Crystal record: Ca3Zn (P4/mmm)

This crystal was modelled from Sr3Zn (P4/mmm) by replacing Sr by Ca.

VASP relaxed the cell in r2SCAN, with PBE PAW potentials (Ca_sv, Zn), a 450 eV cutoff, Gaussian smearing of 0.1 eV. That geometry also served for BEEF-vdW (VASP). A copy was also relaxed with PBEsol (VASP) and the machine-learned potential SevenNet-l3i5.

Computing times, on virtual CPUs of a shared Intel Xeon server
Method | k-points | One run
r2SCAN (VASP) | 10×10×4 | not given
r2SCAN (GPAW) | 10×10×4 | 3.2 min on 6 CPUs
PBEsol (VASP) | 10×10×4 | not given
BEEF-vdW (VASP) | 10×10×4 | not given
SevenNet-l3i5 | n/a | under 1 s on 1 CPU
One run is the wall time to compute the 4-atom cell from scratch, at fixed geometry with those k-points, plus any analysis of its bands, orbitals and charges, which differs between methods.

BEEF-vdW is a GGA with nonlocal correlation for dispersion forces, fitted with surface chemistry in mind. The density of states is a broadened average over interpolated bands, and can be 20% or more from the value at the Fermi level itself.

Tetragonal, P4/mmm (No. 123), with a = 3.776 Å, c = 9.388 Å
Zn 1b (0, 0, 1/2)
Ca 1a (0, 0, 0), 2h (1/2, 1/2, 0.314)

Property | r2SCAN | PBEsol | SevenNet-l3i5 | BEEF-vdW
Formation energy (eV/atom) | −0.118 | −0.107 | −0.112 | n/a
Volume per atom (Å³) | 33.47 | 31.81 | 33.31 | n/a
Bulk modulus (GPa) | n/a | n/a | 21 | n/a
Density of states within 0.4 eV of E_F (states/eV per atom) | 0.85 | 0.93 | n/a | 0.95

It has no band gap in r2SCAN, and the states at the Fermi level are mainly Ca d and Zn p.

At 0 K, SevenNet-l3i5 finds no imaginary vibration in a supercell of 64 atoms.